Relaxed structures from a DFT study of SiGe (F-43m) with C on 1.56% of the Ge sites (3.7×10²⁰ cm⁻³); ordered alloy, periodic array of neutral dopants, at the undoped r2SCAN lattice

They can include metastable forms, forms that only their symmetry keeps from distorting, and reference structures, such as a clean host or a free molecule. Many lattices were held, and may come from another functional.

A doped cell (1 C, 63 Ge and 64 Si atoms), relaxed in r2SCAN on the undoped crystal's lattice:
128
Lattice="0 11.0936 11.0936 11.0936 0 11.0936 11.0936 11.0936 0" pbc="T T T"
C 0 0 0
Ge 5.547 5.547 0.002
Si 1.175 1.175 1.175
Si 9.919 9.919 1.175
Si 4.126 4.126 1.383
Si 6.968 6.968 1.383
Ge 5.542 2.771 2.771
Ge 2.771 5.542 2.771
Ge 8.322 5.552 2.771
Ge 5.552 8.322 2.771
Si 4.126 1.383 4.126
Si 1.383 4.126 4.126
Si 9.71 6.968 4.126
Si 6.968 9.71 4.126
Si 6.933 4.161 4.161
Si 4.161 6.933 4.161
Si 12.483 9.704 4.154
Si 9.704 12.483 4.154
Ge 5.547 0.002 5.547
Ge 2.771 2.771 5.542
Ge 0.002 5.547 5.547
Ge 5.547 5.547 5.547
Ge 11.091 5.547 5.547
Ge 8.322 8.322 5.542
Ge 13.867 8.32 5.546
Ge 5.547 11.091 5.547
Ge 11.094 11.094 5.54
Ge 8.32 13.867 5.546
Ge 8.322 2.771 5.552
Ge 2.771 8.322 5.552
Si 4.161 4.161 6.933
Si 6.933 6.933 6.933
Si 12.48 6.933 6.933
Si 9.708 9.708 6.931
Si 15.254 9.707 6.933
Si 6.933 12.48 6.933
Si 12.479 12.479 6.931
Si 9.707 15.254 6.933
Si 6.968 1.383 6.968
Si 9.71 4.126 6.968
Si 1.383 6.968 6.968
Si 4.126 9.71 6.968
Ge 5.552 2.771 8.322
Ge 8.322 5.542 8.322
Ge 13.867 5.546 8.32
Ge 2.771 5.552 8.322
Ge 5.542 8.322 8.322
Ge 11.093 8.32 8.32
Ge 16.642 8.32 8.32
Ge 8.32 11.093 8.32
Ge 13.867 11.094 8.32
Ge 5.546 13.867 8.32
Ge 11.094 13.867 8.32
Ge 8.32 16.642 8.32
Si 6.968 4.126 9.71
Si 12.483 4.154 9.704
Si 9.708 6.931 9.708
Si 15.254 6.933 9.707
Si 4.126 6.968 9.71
Si 6.931 9.708 9.708
Si 12.48 9.707 9.707
Si 18.033 9.704 9.704
Si 4.154 12.483 9.704
Si 9.707 12.48 9.707
Si 15.256 12.479 9.708
Si 6.933 15.254 9.707
Si 12.479 15.256 9.708
Si 9.704 18.033 9.704
Si 9.919 1.175 9.919
Si 1.175 9.919 9.919
Ge 5.547 5.547 11.091
Ge 11.094 5.54 11.094
Ge 8.32 8.32 11.093
Ge 13.867 8.32 11.094
Ge 5.54 11.094 11.094
Ge 11.094 11.094 11.094
Ge 16.648 11.094 11.094
Ge 19.485 13.796 11.1
Ge 8.32 13.867 11.094
Ge 13.867 13.867 11.093
Ge 11.094 16.648 11.094
Ge 13.796 19.485 11.1
Si 9.704 4.154 12.483
Si 6.933 6.933 12.48
Si 12.479 6.931 12.479
Si 4.154 9.704 12.483
Si 9.707 9.707 12.48
Si 15.256 9.708 12.479
Si 6.931 12.479 12.479
Si 12.48 12.48 12.48
Si 18.033 12.483 12.483
Si 9.708 15.256 12.479
Si 15.254 15.254 12.48
Si 12.483 18.033 12.483
Ge 19.485 11.1 13.796
Ge 22.181 13.796 13.796
Ge 11.1 19.485 13.796
Ge 13.796 22.181 13.796
Ge 8.32 5.546 13.867
Ge 5.546 8.32 13.867
Ge 11.094 8.32 13.867
Ge 8.32 11.094 13.867
Ge 13.867 11.093 13.867
Ge 11.093 13.867 13.867
Ge 16.642 13.867 13.867
Ge 13.867 16.642 13.867
Si 9.707 6.933 15.254
Si 6.933 9.707 15.254
Si 12.479 9.708 15.256
Si 9.708 12.479 15.256
Si 15.254 12.48 15.254
Si 12.48 15.254 15.254
Si 18.027 15.254 15.254
Si 15.254 18.027 15.254
Ge 8.32 8.32 16.642
Ge 11.094 11.094 16.648
Ge 13.867 13.867 16.642
Ge 16.64 16.64 16.64
Si 9.704 9.704 18.033
Si 12.483 12.483 18.033
Si 15.254 15.254 18.027
Si 18.027 18.027 18.027
Ge 13.796 11.1 19.485
Ge 11.1 13.796 19.485
Ge 22.181 19.485 19.485
Ge 19.485 22.181 19.485
Ge 13.796 13.796 22.181
Ge 19.485 19.485 22.181
